Relaxed structures: HfZrTa2Si2

In HfZrTa2Si2, every Hf atom was replaced by Ti or Nb. Each began in the structure of HfZrTa2Si2, and the atoms and the lattice relaxed within its symmetry.

HfZrTa2Si2 (I4mm), relaxed in rVV10 (VASP):
{"group": "I4mm", "cell": {"a": 3.869, "c": 14.731}, "sites": [["Hf", "2a", 0, 0, 0.0001], ["Si", "2a", 0, 0, 0.1891], ["Si", "2a", 0, 0, 0.4567], ["Ta", "4b", 0, 0.5, 0.3233], ["Zr", "2a", 0, 0, 0.6451]]}

HfZrTa2Si2 (I4mm), relaxed in TM (VASP):
{"group": "I4mm", "cell": {"a": 3.816, "c": 14.583}, "sites": [["Hf", "2a", 0, 0, 0.0003], ["Si", "2a", 0, 0, 0.1898], ["Si", "2a", 0, 0, 0.456], ["Ta", "4b", 0, 0.5, 0.3234], ["Zr", "2a", 0, 0, 0.6448]]}

HfZrTa2Si2 (I4mm), relaxed in r2SCAN+SOC (our DFT code):
{"group": "I4mm", "cell": {"a": 3.832, "c": 14.637}, "sites": [["Hf", "2a", 0, 0, 0], ["Si", "2a", 0, 0, 0.1899], ["Si", "2a", 0, 0, 0.4558], ["Ta", "4b", 0, 0.5, 0.3234], ["Zr", "2a", 0, 0, 0.6451]]}

HfZrTa2Si2 (I4mm), relaxed in HSE06 (our DFT code):
{"group": "I4mm", "cell": {"a": 3.834, "c": 14.618}, "sites": [["Hf", "2a", 0, 0, 0.0002], ["Si", "2a", 0, 0, 0.1902], ["Si", "2a", 0, 0, 0.4556], ["Ta", "4b", 0, 0.5, 0.3232], ["Zr", "2a", 0, 0, 0.6452]]}

TiZrTa2Si2 (I4mm), relaxed in PBEsol (our DFT code):
{"group": "I4mm", "cell": {"a": 3.771, "c": 14.346}, "sites": [["Si", "2a", 0, 0, 0.1863], ["Si", "2a", 0, 0, 0.4591], ["Ta", "4b", 0, 0.5, 0.3245], ["Ti", "2a", 0, 0, 0.9985], ["Zr", "2a", 0, 0, 0.6447]]}

TiZrTa2Si2 (I4mm), relaxed in TM (VASP):
{"group": "I4mm", "cell": {"a": 3.785, "c": 14.38}, "sites": [["Si", "2a", 0, 0, 0.1872], ["Si", "2a", 0, 0, 0.4584], ["Ta", "4b", 0, 0.5, 0.3244], ["Ti", "2a", 0, 0, 0.9989], ["Zr", "2a", 0, 0, 0.6444]]}

NbZrTa2Si2 (I4mm), relaxed in PBEsol (our DFT code):
{"group": "I4mm", "cell": {"a": 3.772, "c": 14.391}, "sites": [["Nb", "2a", 0, 0, 0.9986], ["Si", "2a", 0, 0, 0.1881], ["Si", "2a", 0, 0, 0.4582], ["Ta", "4b", 0, 0.5, 0.3239], ["Zr", "2a", 0, 0, 0.6449]]}

NbZrTa2Si2 (I4mm), relaxed in rVV10 (VASP):
{"group": "I4mm", "cell": {"a": 3.84, "c": 14.557}, "sites": [["Nb", "2a", 0, 0, 0.9983], ["Si", "2a", 0, 0, 0.188], ["Si", "2a", 0, 0, 0.4584], ["Ta", "4b", 0, 0.5, 0.3238], ["Zr", "2a", 0, 0, 0.6453]]}

NbZrTa2Si2 (I4mm), relaxed in TM (VASP):
{"group": "I4mm", "cell": {"a": 3.786, "c": 14.413}, "sites": [["Nb", "2a", 0, 0, 0.9985], ["Si", "2a", 0, 0, 0.1888], ["Si", "2a", 0, 0, 0.4577], ["Ta", "4b", 0, 0.5, 0.3239], ["Zr", "2a", 0, 0, 0.6448]]}

NbZrTa2Si2 (I4mm), relaxed in r2SCAN+SOC (our DFT code):
{"group": "I4mm", "cell": {"a": 3.8, "c": 14.462}, "sites": [["Nb", "2a", 0, 0, 0.9981], ["Si", "2a", 0, 0, 0.1888], ["Si", "2a", 0, 0, 0.4578], ["Ta", "4b", 0, 0.5, 0.324], ["Zr", "2a", 0, 0, 0.645]]}

NbZrTa2Si2 (I4mm), relaxed in HSE06 (our DFT code):
{"group": "I4mm", "cell": {"a": 3.792, "c": 14.447}, "sites": [["Nb", "2a", 0, 0, 0.9986], ["Si", "2a", 0, 0, 0.1889], ["Si", "2a", 0, 0, 0.4578], ["Ta", "4b", 0, 0.5, 0.3239], ["Zr", "2a", 0, 0, 0.6446]]}
